Relaxed structures: MgSiSb2

Films of MgSiSb2 with (010) faces were cut to different thicknesses. Each has the bulk's composition, and bare surfaces. The in-plane lattice was held at the bulk's, and all atoms relaxed.

The (010) surface of MgSiSb2 (Pna21), 4.5 Å film, relaxed in PBE (VASP):
8
Lattice="7.2749 0 0 0 7.5645 0 0 0 15.4886" pbc="T T F"
Sb 0.945 0.829 6.006
Sb 4.856 3.023 6.737
Si 0.081 2.798 7.284
Mg 3.24 0.789 7.619
Mg 6.878 6.776 7.87
Si 3.719 4.767 8.205
Sb 1.218 4.541 8.752
Sb 4.583 6.736 9.482

The (010) surface of MgSiSb2 (Pna21), 9.0 Å film, relaxed in PBE (VASP):
16
Lattice="7.2749 0 0 0 7.5645 0 0 0 20.0022" pbc="T T F"
Sb 0.707 0.702 6.051
Sb 4.806 3.381 6.676
Mg 3.279 1.009 7.12
Si 7.192 2.684 7.327
Mg 0.118 7.082 8.621
Si 3.761 4.253 8.905
Sb 1.113 4.372 8.858
Sb 4.544 6.775 8.937
Si 3.761 0.471 11.098
Sb 1.113 0.59 11.144
Sb 4.544 2.993 11.066
Mg 0.118 3.299 11.382
Si 7.192 6.466 12.675
Mg 3.279 4.791 12.882
Sb 4.806 7.163 13.327
Sb 0.707 4.484 13.951

The (010) surface of MgSiSb2 (Pna21), 13.5 Å film, relaxed in PBE (VASP):
24
Lattice="7.2749 0 0 0 7.5645 0 0 0 24.5157" pbc="T T F"
Sb 0.691 0.555 6.076
Sb 4.779 3.308 6.702
Mg 3.247 0.939 7.171
Si 7.182 2.582 7.277
Mg 0.045 6.991 8.649
Sb 1.107 4.325 8.713
Si 3.736 4.193 8.925
Sb 4.488 6.724 9.044
Sb 1.056 0.475 11.136
Sb 4.531 2.947 11.079
Mg 0.096 3.147 11.127
Si 3.685 0.469 11.17
Si 0.048 7.096 13.346
Mg 3.733 4.418 13.388
Sb 0.893 4.618 13.436
Sb 4.693 7.089 13.379
Sb 0.85 0.84 15.472
Si 0.099 3.372 15.591
Sb 4.745 3.24 15.803
Mg 3.683 0.574 15.867
Si 3.544 4.983 17.239
Mg 6.884 6.626 17.344
Sb 1.141 4.256 17.814
Sb 4.329 7.01 18.44
